Relaxed structures: Ta5W6Mo

Films of Ta5W6Mo with (001) faces were cut to different thicknesses. Each has the bulk's composition, and bare surfaces. Indices refer to the conventional cell of the ordered crystal (Immm). On the cubic axes of the simpler crystal in which Mo and Ta aren't told apart, (001) is of the type {110}. The in-plane lattice was held at the bulk's, and all atoms relaxed.

The (001) surface of Ta5W6Mo (Immm), 6.8 Å film, relaxed in r2SCAN:
12
Lattice="6.4282 0 0 0 4.5505 0 0 0 17.5257" pbc="T T F"
Ta 0 0 6.505
Ta 3.214 0 6.52
W 1.588 2.275 6.575
W 4.84 2.275 6.575
W 1.586 0 8.763
W 4.842 0 8.763
Mo 0 2.275 8.763
Ta 3.214 2.275 8.763
Ta 0 0 11.02
Ta 3.214 0 11.006
W 1.588 2.275 10.951
W 4.84 2.275 10.951

The (001) surface of Ta5W6Mo (Immm), 6.8 Å film, relaxed in PBEsol:
12
Lattice="6.3897 0 0 0 4.5233 0 0 0 17.5257" pbc="T T F"
Ta 0 0 6.52
Ta 3.195 0 6.528
W 1.578 2.262 6.59
W 4.811 2.262 6.59
W 1.578 0 8.763
W 4.811 0 8.763
Mo 0 2.262 8.763
Ta 3.195 2.262 8.763
W 1.578 2.262 10.936
W 4.811 2.262 10.936
Ta 0 0 11.006
Ta 3.195 0 10.997

The (001) surface of Ta5W6Mo (Immm), 13.5 Å film, relaxed in r2SCAN:
24
Lattice="6.4282 0 0 0 4.5505 0 0 0 24.3005" pbc="T T F"
Ta 0 0 6.486
Ta 3.214 0 6.516
W 1.587 2.275 6.574
W 4.841 2.275 6.574
W 1.583 0 8.728
W 4.845 0 8.728
Mo 0 2.275 8.734
Ta 3.214 2.275 8.747
Ta 0 0 11.024
Ta 3.214 0 11.016
W 1.596 2.275 10.999
W 4.832 2.275 10.999
W 1.618 0 13.301
W 4.81 0 13.301
Ta 0 2.275 13.285
Ta 3.214 2.275 13.277
Ta 0 0 15.553
Mo 3.214 0 15.567
W 1.631 2.275 15.573
W 4.797 2.275 15.573
W 1.627 0 17.726
W 4.801 0 17.726
Ta 0 2.275 17.785
Ta 3.214 2.275 17.815

The (001) surface of Ta5W6Mo (Immm), 13.5 Å film, relaxed in PBEsol:
24
Lattice="6.3897 0 0 0 4.5233 0 0 0 24.3005" pbc="T T F"
Ta 0 0 6.516
Ta 3.195 0 6.54
W 1.579 2.262 6.603
W 4.811 2.262 6.603
W 1.576 0 8.746
W 4.813 0 8.746
Mo 0 2.262 8.75
Ta 3.195 2.262 8.763
Ta 0 0 11.026
Ta 3.195 0 11.022
W 1.588 2.262 11.007
W 4.802 2.262 11.007
W 1.607 0 13.294
W 4.782 0 13.294
Ta 0 2.262 13.279
Ta 3.195 2.262 13.275
Ta 0 0 15.537
Mo 3.195 0 15.55
W 1.619 2.262 15.554
W 4.771 2.262 15.554
W 1.616 0 17.698
W 4.773 0 17.698
Ta 0 2.262 17.761
Ta 3.195 2.262 17.784

The (001) surface of Ta5W6Mo (Immm), 20.3 Å film, relaxed in r2SCAN:
36
Lattice="6.4282 0 0 0 4.5505 0 0 0 31.0754" pbc="T T F"
Ta 0 0 6.465
Ta 3.214 0 6.493
W 1.588 2.275 6.548
W 4.84 2.275 6.548
W 1.583 0 8.706
W 4.845 0 8.706
Mo 0 2.275 8.716
Ta 3.214 2.275 8.727
Ta 0 0 11.001
Ta 3.214 0 10.995
W 1.596 2.275 10.977
W 4.832 2.275 10.977
W 1.619 0 13.284
W 4.809 0 13.284
Ta 0 2.275 13.269
Ta 3.214 2.275 13.256
Ta 0 0 15.538
Mo 3.214 0 15.538
W 1.631 2.275 15.538
W 4.797 2.275 15.538
W 1.619 0 17.791
W 4.809 0 17.791
Ta 0 2.275 17.806
Ta 3.214 2.275 17.819
Ta 0 0 20.075
Ta 3.214 0 20.08
W 1.596 2.275 20.098
W 4.832 2.275 20.098
Ta 3.214 2.275 22.348
W 1.583 0 22.369
W 4.845 0 22.369
Mo 0 2.275 22.359
W 1.588 2.275 24.527
W 4.84 2.275 24.527
Ta 0 0 24.61
Ta 3.214 0 24.583

The (001) surface of Ta5W6Mo (Immm), 20.3 Å film, relaxed in PBEsol:
36
Lattice="6.3897 0 0 0 4.5233 0 0 0 31.0754" pbc="T T F"
Ta 0 0 6.516
Ta 3.195 0 6.537
W 1.578 2.262 6.597
W 4.811 2.262 6.597
W 1.576 0 8.742
W 4.814 0 8.742
Mo 0 2.262 8.751
Ta 3.195 2.262 8.762
Ta 0 0 11.021
Ta 3.195 0 11.018
W 1.587 2.262 11.001
W 4.802 2.262 11.001
W 1.608 0 13.294
W 4.782 0 13.294
Ta 0 2.262 13.28
Ta 3.195 2.262 13.271
Ta 0 0 15.538
Mo 3.195 0 15.538
W 1.619 2.262 15.538
W 4.771 2.262 15.538
W 1.608 0 17.781
W 4.782 0 17.781
Ta 0 2.262 17.795
Ta 3.195 2.262 17.804
Ta 0 0 20.054
Ta 3.195 0 20.057
W 1.587 2.262 20.074
W 4.802 2.262 20.074
W 1.576 0 22.333
W 4.814 0 22.333
Mo 0 2.262 22.324
Ta 3.195 2.262 22.313
Ta 3.195 0 24.538
W 1.578 2.262 24.478
W 4.811 2.262 24.478
Ta 0 0 24.559
